Relaxed structures: Pb3SnSSe3

One point defect at a time was put into Pb3SnSSe3: Sn-on-S antisite; Se vacancy (next to 4 Pb and 2 Sn); S-on-Sn antisite. The perfect cell has 32 atoms. Its lattice was held, and the atoms relaxed.

Pb3SnSSe3 (Amm2), relaxed in r2SCAN:
{"group": "Amm2", "cell": {"a": 4.297, "b": 12.177, "c": 8.738}, "sites": [["Pb", "2a", 0, 0, 0.4802], ["Pb", "4e", 0.5, 0.2441, 0.2455], ["S", "2b", 0.5, 0, 0.2651], ["Se", "2b", 0.5, 0, 0.7698], ["Se", "4d", 0, 0.2473, 0.003], ["Sn", "2a", 0, 0, 0.9879]]}

Pb3SnSSe3 (Amm2), relaxed in PBEsol:
{"group": "Amm2", "cell": {"a": 4.253, "b": 12.018, "c": 8.525}, "sites": [["Pb", "2a", 0, 0, 0.4882], ["Pb", "4e", 0.5, 0.2459, 0.2486], ["S", "2b", 0.5, 0, 0.2505], ["Se", "2b", 0.5, 0, 0.7603], ["Se", "4d", 0, 0.2472, 0.0016], ["Sn", "2a", 0, 0, 0.0006]]}

A neutral Sn-on-S antisite in Pb3SnSSe3 (Amm2), 32-atom cell, relaxed in r2SCAN:
{"group": "Imm2", "cell": {"a": 12.177, "b": 17.187, "c": 8.738}, "sites": [["Pb", "4c", 0.2406, 0.5, 0.2521], ["Pb", "4c", 0.2455, 0.5, 0.7528], ["Pb", "4d", 0, 0.1168, 0.5133], ["Pb", "4d", 0, 0.3776, 0.4964], ["Pb", "8e", 0.2476, 0.2493, 0.2506], ["S", "2b", 0, 0.5, 0.2641], ["S", "4d", 0, 0.2512, 0.2166], ["Se", "2a", 0, 0, 0.7554], ["Se", "2b", 0, 0.5, 0.7322], ["Se", "4d", 0, 0.2557, 0.7627], ["Se", "8e", 0.2459, 0.1261, 0.995], ["Se", "8e", 0.2476, 0.3745, 0.9996], ["Sn", "2a", 0, 0, 0.2411], ["Sn", "4d", 0, 0.13, 0.0108], ["Sn", "4d", 0, 0.3664, 0.0086]]}

A neutral Sn-on-S antisite in Pb3SnSSe3 (Amm2), 32-atom cell, relaxed in PBEsol:
{"group": "Imm2", "cell": {"a": 12.018, "b": 17.011, "c": 8.525}, "sites": [["Pb", "4c", 0.2441, 0.5, 0.2513], ["Pb", "4c", 0.2458, 0.5, 0.7515], ["Pb", "4d", 0, 0.1207, 0.5083], ["Pb", "4d", 0, 0.3749, 0.4941], ["Pb", "8e", 0.2461, 0.2493, 0.2503], ["S", "2b", 0, 0.5, 0.2454], ["S", "4d", 0, 0.2532, 0.2319], ["Se", "2a", 0, 0, 0.7593], ["Se", "2b", 0, 0.5, 0.7451], ["Se", "4d", 0, 0.2555, 0.7556], ["Se", "8e", 0.2462, 0.1258, 0.9967], ["Se", "8e", 0.2471, 0.3747, 0.0014], ["Sn", "2a", 0, 0, 0.2388], ["Sn", "4d", 0, 0.1307, 0.006], ["Sn", "4d", 0, 0.3727, 0.0101]]}

A neutral Se vacancy (next to 4 Pb and 2 Sn) in Pb3SnSSe3 (Amm2), 32-atom cell, relaxed in r2SCAN:
{"group": "Imm2", "cell": {"a": 12.177, "b": 17.187, "c": 8.738}, "sites": [["Pb", "4c", 0.2455, 0, 0.2439], ["Pb", "4c", 0.2457, 0.5, 0.2393], ["Pb", "4d", 0, 0.1009, 0.5204], ["Pb", "4d", 0, 0.3805, 0.4937], ["Pb", "8e", 0.2462, 0.2492, 0.2466], ["S", "2a", 0, 0, 0.2719], ["S", "2b", 0, 0.5, 0.2639], ["S", "4d", 0, 0.2493, 0.2103], ["Se", "2b", 0, 0.5, 0.7313], ["Se", "4d", 0, 0.2502, 0.7674], ["Se", "8e", 0.2478, 0.1259, 0.0021], ["Se", "8e", 0.2479, 0.3755, 0.0037], ["Sn", "4d", 0, 0.1367, 0.0051], ["Sn", "4d", 0, 0.3675, 0.0008]]}

A neutral Se vacancy (next to 4 Pb and 2 Sn) in Pb3SnSSe3 (Amm2), 32-atom cell, relaxed in PBEsol:
{"group": "Imm2", "cell": {"a": 12.018, "b": 17.011, "c": 8.525}, "sites": [["Pb", "4c", 0.2458, 0, 0.2465], ["Pb", "4c", 0.2496, 0.5, 0.243], ["Pb", "4d", 0, 0.1056, 0.5176], ["Pb", "4d", 0, 0.3766, 0.4958], ["Pb", "8e", 0.2466, 0.2495, 0.2488], ["S", "2a", 0, 0, 0.2566], ["S", "2b", 0, 0.5, 0.2485], ["S", "4d", 0, 0.2487, 0.2254], ["Se", "2b", 0, 0.5, 0.7425], ["Se", "4d", 0, 0.2484, 0.7569], ["Se", "8e", 0.2475, 0.1253, 0.9981], ["Se", "8e", 0.2478, 0.3753, 0.9997], ["Sn", "4d", 0, 0.1335, 0.0113], ["Sn", "4d", 0, 0.3721, 0.006]]}

A neutral S-on-Sn antisite in Pb3SnSSe3 (Amm2), 32-atom cell, relaxed in r2SCAN:
{"group": "Imm2", "cell": {"a": 12.177, "b": 17.187, "c": 8.738}, "sites": [["Pb", "2a", 0, 0, 0.4513], ["Pb", "2b", 0, 0.5, 0.5164], ["Pb", "4d", 0, 0.248, 0.4817], ["Pb", "8e", 0.2458, 0.3778, 0.2575], ["Pb", "8e", 0.2476, 0.1243, 0.2467], ["S", "2a", 0, 0, 0.8834], ["S", "4d", 0, 0.1348, 0.2547], ["S", "4d", 0, 0.36, 0.2542], ["Se", "4c", 0.2418, 0.5, 0.513], ["Se", "4c", 0.2484, 0.5, 0.0072], ["Se", "4d", 0, 0.1095, 0.7449], ["Se", "4d", 0, 0.38, 0.7675], ["Se", "8e", 0.2468, 0.2512, 0.0106], ["Sn", "2b", 0, 0.5, 0.984], ["Sn", "4d", 0, 0.2511, 0.0296]]}

A neutral S-on-Sn antisite in Pb3SnSSe3 (Amm2), 32-atom cell, relaxed in PBEsol:
{"group": "Imm2", "cell": {"a": 12.018, "b": 17.011, "c": 8.525}, "sites": [["Pb", "2a", 0, 0, 0.4546], ["Pb", "2b", 0, 0.5, 0.509], ["Pb", "4d", 0, 0.2484, 0.4838], ["Pb", "8e", 0.2451, 0.3774, 0.2595], ["Pb", "8e", 0.2464, 0.1241, 0.2489], ["S", "2a", 0, 0, 0.8935], ["S", "4d", 0, 0.1331, 0.2528], ["S", "4d", 0, 0.3644, 0.2529], ["Se", "4c", 0.2431, 0.5, 0.5095], ["Se", "4c", 0.2479, 0.5, 0.006], ["Se", "4d", 0, 0.1116, 0.7513], ["Se", "4d", 0, 0.3777, 0.7674], ["Se", "8e", 0.2464, 0.2516, 0.0077], ["Sn", "2b", 0, 0.5, 0.9926], ["Sn", "4d", 0, 0.2515, 0.0192]]}
